Monoclinic Li3TlV2O6 from first principles

The starting structure is that of Li2CoO3 (Pc), with Co replaced by V, and the Li on one of its sites replaced by Tl.

Method
VASP relaxed the atoms and the lattice in PBE+U, with PBE PAW potentials (Li_sv, O, V_pv, Tl_d), a 520 eV cutoff, Gaussian smearing of 0.05 eV, U = 3.25 eV on V d and 4×2×4 k-points along the computed cell's own vectors. r2SCAN was run once at that geometry, with no U, from the same starting spins. The spins are collinear and spin–orbit coupling is left out, so no moment has an orbital part. An atom's moment is the part within a sphere round it, so the atoms' moments needn't add up to the cell's. In a test, such moments on V to Ni lay typically 0.2 to 0.4 μB from measured ordered moments. In a test, a search of spin orders like the one below ended with antiparallel spins for three in four known antiferromagnets, and with parallel ones for seven in eight ferromagnets.

Computing times, on virtual CPUs of a shared server
Method | k-points | Work | Runs | Total CPU time
PBE+U (VASP) | 4×2×4 | 1 cell of 24 atoms, relaxed | 5 | 3.3 h
r2SCAN (VASP) | 4×2×4 | 1 cell of 24 atoms, fixed geometry | 1 | 86 min
A total includes any relaxation, mostly from another method's geometry, and further runs for band edges, spin states, other properties or references, whose cells and meshes can differ.

The atoms moved far, or the cell changed much in shape, as it relaxed. So its bonds may not be those of the starting structure. The PBE+U formation energy is against the pure elements, each relaxed by the same method but with no U on V. It includes the fitted corrections of Wang et al. (2021) that the Materials Project uses: −0.687 eV for each O and −1.700 eV for each V. In a test on known compounds, such values lay typically 0.05 eV per atom from measured enthalpies, and over 0.18 in one case of ten. It doesn't show whether the crystal is stable against other compounds.

Structure
The crystal is monoclinic (Pc). Its 24-atom cell in POSCAR format:
Li3TlV2O6
1.0
5.6245 0 0.6632
0 10.0755 0
-1.261 0 5.2546
Li O V Tl
6 12 4 2
Direct
0.3901 0.2737 0.3695
0.3901 0.7263 0.8695
0.9301 0.7394 0.4563
0.9301 0.2606 0.9563
0.6587 0.5592 0.6877
0.6587 0.4408 0.1877
0.6843 0.7618 0.7281
0.6843 0.2382 0.2281
0.0987 0.7272 0.1431
0.0987 0.2728 0.6431
0.8436 0.0369 0.6557
0.9103 0.5396 0.4308
0.8436 0.9631 0.1557
0.9103 0.4604 0.9308
0.1543 0.1682 0.2016
0.3526 0.5317 0.9002
0.1543 0.8318 0.7016
0.3526 0.4683 0.4002
0.9174 0.8788 0.8737
0.1287 0.5547 0.1595
0.1287 0.4453 0.6595
0.9174 0.1212 0.3737
0.4313 0.1 0.894
0.4313 0.9 0.394

Spin moments in μB, in the same order of atoms:
PBE+U: 0.00 0.00 0.00 0.00 0.00 0.00 0.02 0.02 −0.06 −0.06 −0.05 0.00 −0.05 0.00 −0.04 −0.01 −0.04 −0.01 1.01 1.05 1.05 1.01 0.00 0.00
r2SCAN: 0.00 0.00 0.00 0.00 0.00 0.00 0.03 0.03 −0.07 −0.07 −0.06 0.01 −0.06 0.01 −0.04 0.00 −0.04 0.00 0.97 1.03 1.03 0.97 0.00 0.00

Results
Net spin moment of the 24-atom cell: PBE+U gives 4.00 μB, r2SCAN gives 4.00 μB
Formation energy: PBE+U gives −2.198 eV/atom
Volume: PBE+U gives 12.76 Å³ per atom

In PBE+U the state given has parallel spins, and a gap at the computed k-points. Its spins started with sizes of 3 μB on V. The crystal was first relaxed from a start with parallel spins, and two other patterns of signs were then tried at that geometry. The first state is the one given. The nearest other had antiparallel spins that cancel, and lay 4 meV per atom of V above it. So small a difference leaves the true order open. The relaxation kept the symmetry of the atoms and their starting spins. Any distortions of under 0.02 Å were then averaged out.